CsRbCl2 (P4/mmm)

The starting structure is that of CsCl (Pm-3m), with 1/2 of the Cs replaced by Rb in one ordered arrangement.

Method
VASP relaxed the cell in PBE, with PBE PAW potentials (Cl, Rb_sv, Cs_sv), a 450 eV cutoff, Gaussian smearing of 0.02 eV. That geometry also served for G0W0@LDA (ABINIT) and r2SCAN (Quantum ESPRESSO). A copy was also relaxed with the machine-learned potential PET-MAD-S 1.6.

Computing times, on virtual CPUs of a shared server
Method | k-points | One run
PBE (VASP) | 7×7×4 | not given
r2SCAN (Quantum ESPRESSO) | 7×7×4 | 4.5 min on 1 CPU
HSE06 (PySCF) | 4×4×2 | not given
G0W0@LDA (ABINIT) | 3×3×2 | not given
PET-MAD-S 1.6 | n/a | under 1 s on 1 CPU
One run is the wall time to compute the 4-atom cell from scratch, at fixed geometry with those k-points, plus any analysis of its bands, orbitals and charges, which differs between methods.

The G0W0@LDA gap is rough, as its k-mesh is coarse.

Structure
The crystal is tetragonal (P4/mmm). Its primitive cell in POSCAR format:
CsRbCl2
1.0
-4.1027 0 0
0 -4.1027 0
0 0 8.2212
Cl Rb Cs
2 1 1
Direct
0.5 0.5 0.2399
0.5 0.5 0.7601
0 0 0
0 0 0.5

Properties
Property | Method and value
Band gap (eV) | PBE gives 4.88, G0W0@LDA gives 7.40, r2SCAN gives 5.53
Formation energy (eV/atom) | PBE gives −1.927, PET-MAD-S 1.6 gives −2.238
Volume per atom (Å³) | PBE gives 34.60, PET-MAD-S 1.6 gives 32.96
Mean static permittivity | PBE gives 9.9
Bulk modulus (GPa) | PBE gives 16, PET-MAD-S 1.6 gives 18
Harmonic-mean electron mass (m_e) | PBE gives 0.371, r2SCAN gives 0.371
Mean electronic permittivity | PBE gives 2.67
Shear modulus (GPa) | PBE gives 8, PET-MAD-S 1.6 gives 10
Highest TO phonon at Γ (cm⁻¹) | PBE gives 143, PET-MAD-S 1.6 gives 157

In PBE the gap is nearly direct; the valence edge is mainly Cl p.

Stability
At 0 K, PBE finds no imaginary vibration at the zone centre.